Relaxed structures: NiCu6

The outermost plane of Cu on both faces of a (001) film of NiCu6 was replaced by Ru, Ag or Au. The film has 7 atoms in its cell. They relaxed, at the in-plane lattice that an earlier step gave it.

A (001) film of NiCu6, about 8 Å thick ({311} on the underlying cubic axes), relaxed in PBEsol (GPAW):
7
Lattice="2.5097 0 0 -1.2549 4.1601 0 0 0 19.446" pbc="T T F"
Cu 0 3.015 6.58
Cu 0 0.753 7.567
Cu 1.255 2.645 8.664
Ni 1.255 0.379 9.723
Cu 0 2.273 10.782
Cu 0 0.005 11.879
Cu 1.255 1.903 12.866

A (001) film of NiCu6, about 8 Å thick ({311} on the underlying cubic axes), relaxed in LDA (SIESTA):
7
Lattice="2.5097 0 0 -1.2549 4.1601 0 0 0 19.446" pbc="T T F"
Cu 0 3.058 6.69
Cu 0 0.792 7.639
Cu 1.255 2.664 8.703
Ni 1.255 0.379 9.723
Cu 0 2.254 10.743
Cu 1.255 4.126 11.807
Cu 1.255 1.86 12.756

A (001) film of NiCu6, about 8 Å thick ({311} on the underlying cubic axes), with Ru for the outermost Cu, spin-polarized, relaxed in PBEsol (GPAW):
7
Lattice="2.5097 0 0 -1.2549 4.1601 0 0 0 19.2442" pbc="T T F"
Ru 0 3.004 6.342
Cu 0 0.758 7.441
Cu 1.255 2.652 8.564
Ni 1.255 0.379 9.622
Cu 0 2.266 10.68
Cu 0 0 11.803
Ru 1.255 1.914 12.902

A (001) film of NiCu6, about 8 Å thick ({311} on the underlying cubic axes), with Ru for the outermost Cu, spin-polarized, relaxed in LDA (SIESTA) (doubtful):
7
Lattice="2.5097 0 0 -1.2549 4.1601 0 0 0 19.2442" pbc="T T F"
Ru 0 3.065 6.444
Cu 0 0.811 7.502
Cu 1.255 2.674 8.607
Ni 1.255 0.379 9.622
Cu 0 2.244 10.638
Cu 1.255 4.107 11.742
Ru 1.255 1.853 12.8

A (001) film of NiCu6, about 8 Å thick ({311} on the underlying cubic axes), with Ag for the outermost Cu, relaxed in PBEsol (GPAW):
7
Lattice="2.5097 0 0 -1.2549 4.1601 0 0 0 19.2442" pbc="T T F"
Ag 0 2.968 6.172
Cu 0 0.738 7.498
Cu 1.255 2.648 8.555
Ni 1.255 0.379 9.622
Cu 0 2.27 10.689
Cu 0 0.02 11.746
Ag 1.255 1.95 13.072

A (001) film of NiCu6, about 8 Å thick ({311} on the underlying cubic axes), with Ag for the outermost Cu, relaxed in LDA (SIESTA):
7
Lattice="2.5097 0 0 -1.2549 4.1601 0 0 0 19.2442" pbc="T T F"
Ag 0 2.998 6.26
Cu 0 0.769 7.567
Cu 1.255 2.665 8.592
Ni 1.255 0.379 9.622
Cu 0 2.253 10.653
Cu 1.255 4.149 11.677
Ag 1.255 1.92 12.984

A (001) film of NiCu6, about 8 Å thick ({311} on the underlying cubic axes), with Au for the outermost Cu, relaxed in PBEsol (GPAW) (doubtful):
7
Lattice="2.5097 0 0 -1.2549 4.1601 0 0 0 19.2442" pbc="T T F"
Au 0 2.966 6.158
Cu 0 0.729 7.48
Cu 1.255 2.64 8.559
Ni 1.255 0.379 9.622
Cu 0 2.278 10.685
Cu 0 0.029 11.764
Au 1.255 1.952 13.086

A (001) film of NiCu6, about 8 Å thick ({311} on the underlying cubic axes), with Au for the outermost Cu, relaxed in LDA (SIESTA):
7
Lattice="2.5097 0 0 -1.2549 4.1601 0 0 0 19.2442" pbc="T T F"
Au 0 2.988 6.264
Cu 0 0.757 7.549
Cu 1.255 2.654 8.596
Ni 1.255 0.379 9.622
Cu 0 2.264 10.649
Cu 0 0.001 11.696
Au 1.255 1.93 12.98
